Relaxed structures: Al5As2Sb3

Films of Al5As2Sb3 with (100) faces were cut to different thicknesses. Each has the bulk's composition, and bare surfaces. Indices refer to the conventional cell of the ordered crystal (I-4m2). The in-plane lattice was held at the bulk's, and all atoms relaxed.

The (100) surface of Al5As2Sb3 (I-4m2), 4.2 Å film, relaxed in PBEsol (VASP):
20
Lattice="4.2285 0 0 0 29.81 0 0 0 15.1143" pbc="T T F"
Sb 0 2.071 5.804
As 0 19.351 6.14
Sb 0 7.351 6.301
Sb 0 14.022 6.358
As 0 25.6 6.747
Al 2.114 20.229 7.14
Al 2.114 2.837 7.206
Al 2.114 8.564 7.264
Al 0 0.066 7.503
Al 2.114 26.602 7.53
Al 0 11.697 7.585
Al 2.114 14.971 7.612
Al 0 17.742 7.908
Al 0 23.469 7.85
Al 0 5.324 7.974
As 2.114 10.695 8.367
Sb 2.114 22.256 8.813
Sb 2.114 28.927 8.756
As 2.114 4.446 8.975
Sb 2.114 16.976 9.31

The (100) surface of Al5As2Sb3 (I-4m2), 6.3 Å film, relaxed in PBEsol (VASP):
30
Lattice="4.2285 0 0 0 29.81 0 0 0 17.2285" pbc="T T F"
Sb 0 1.643 6.169
Sb 0 7.412 6.173
Sb 0 13.169 6.174
As 0 19.342 6.372
As 0 25.344 6.373
Al 2.114 14.53 6.938
Al 2.114 2.972 6.988
Al 2.114 8.739 6.989
Al 2.114 20.516 6.95
Al 2.114 26.515 6.957
Al 0 0.465 8.614
As 2.114 4.815 8.614
Al 0 6.224 8.614
As 2.114 10.584 8.614
Al 0 11.99 8.614
Sb 2.114 16.607 8.614
Al 0 18.262 8.614
Sb 2.114 22.607 8.614
Al 0 24.259 8.614
Sb 2.114 28.615 8.614
Al 2.114 2.972 10.24
Al 2.114 8.739 10.24
Al 2.114 14.53 10.291
Al 2.114 20.516 10.278
Al 2.114 26.515 10.272
As 0 19.342 10.857
As 0 25.344 10.855
Sb 0 1.643 11.06
Sb 0 7.412 11.056
Sb 0 13.169 11.055

The (100) surface of Al5As2Sb3 (I-4m2), 8.5 Å film, relaxed in PBEsol (VASP):
40
Lattice="4.2285 0 0 0 29.81 0 0 0 19.3428" pbc="T T F"
As 0 25.414 5.89
As 0 19.117 6.094
Sb 0 2 6.156
Sb 0 12.904 6.48
Sb 0 7.514 6.644
Al 2.114 26.498 6.623
Al 2.114 20.281 6.685
Al 2.114 14.271 7.245
Al 2.114 3.081 7.302
Al 2.114 8.717 7.658
Al 0 24.104 7.97
Sb 2.114 22.494 8.121
Al 0 0.355 8.266
Al 0 18.084 8.325
Sb 2.114 28.541 8.299
Sb 2.114 16.495 8.666
Al 0 6.128 8.933
Al 0 11.896 8.963
As 2.114 4.753 9.076
As 2.114 10.548 9.267
As 0 25.453 10.076
As 0 19.658 10.267
Al 2.114 21.033 10.41
Al 2.114 26.801 10.38
Sb 0 1.59 10.677
Al 2.114 3.179 11.018
Sb 0 13.636 11.044
Al 2.114 15.26 11.077
Sb 0 7.589 11.222
Al 2.114 9.199 11.372
Al 0 23.622 11.685
Al 0 17.986 12.041
Al 0 29.176 12.098
Al 0 5.376 12.658
Al 0 11.593 12.72
Sb 2.114 22.419 12.699
Sb 2.114 27.809 12.863
As 2.114 4.212 13.249
Sb 2.114 16.905 13.187
As 2.114 10.509 13.452
